Relaxed structures: MgCdTe2

Films of MgCdTe2 with (11-20) faces were cut to different thicknesses. Each has the bulk's composition, and bare surfaces. Indices refer to the conventional cell of the ordered crystal (R3m). On the cubic axes of the simpler crystal in which Mg and Cd aren't told apart, (11-20) is of the type {110}. The in-plane lattice was held at the bulk's, and all atoms relaxed.

The (11-20) surface of MgCdTe2 (R3m), 4.6 Å film, relaxed in PBEsol (GPAW):
8
Lattice="7.8869 0.001 0 -2.6465 7.456 0 0 0 15.2892" pbc="T T F"
Te 6.334 1.113 6.247
Te 1.121 4.78 6.255
Cd -1.14 3.626 7.323
Mg 1.533 7.258 7.354
Mg 2.856 3.53 7.935
Cd -2.463 7.354 7.967
Te 2.444 1.052 9.034
Te 5.01 4.841 9.042

The (11-20) surface of MgCdTe2 (R3m), 6.9 Å film, relaxed in PBEsol (GPAW):
12
Lattice="7.8869 0.001 0 -2.6465 7.456 0 0 0 17.5783" pbc="T T F"
Te 6.562 0.928 6.306
Te 1.329 4.672 6.337
Cd -1.087 3.57 7.005
Mg 1.477 7.327 6.961
Cd 7.616 0.167 8.789
Te 2.444 1.059 8.789
Mg 2.396 3.876 8.789
Te 5.059 4.783 8.789
Cd -1.087 3.57 10.573
Mg 1.477 7.327 10.618
Te 1.329 4.672 11.242
Te 6.562 0.928 11.273

The (11-20) surface of MgCdTe2 (R3m), 9.2 Å film, relaxed in PBEsol (GPAW):
16
Lattice="7.8869 0.001 0 -2.6465 7.456 0 0 0 19.8675" pbc="T T F"
Te 6.556 0.945 6.262
Te 1.298 4.684 6.273
Cd -1.046 3.539 7.128
Mg 1.582 7.26 7.16
Cd 7.752 0.097 8.614
Mg 2.47 3.807 8.601
Te 2.516 1.026 8.926
Te 5.1 4.742 8.896
Te 1.192 4.754 10.941
Te 6.424 1.014 10.972
Mg 3.794 0.079 11.266
Cd 6.429 3.825 11.253
Mg 2.905 3.532 12.707
Cd -2.369 7.267 12.739
Te 2.621 0.956 13.595
Te 5.233 4.673 13.606
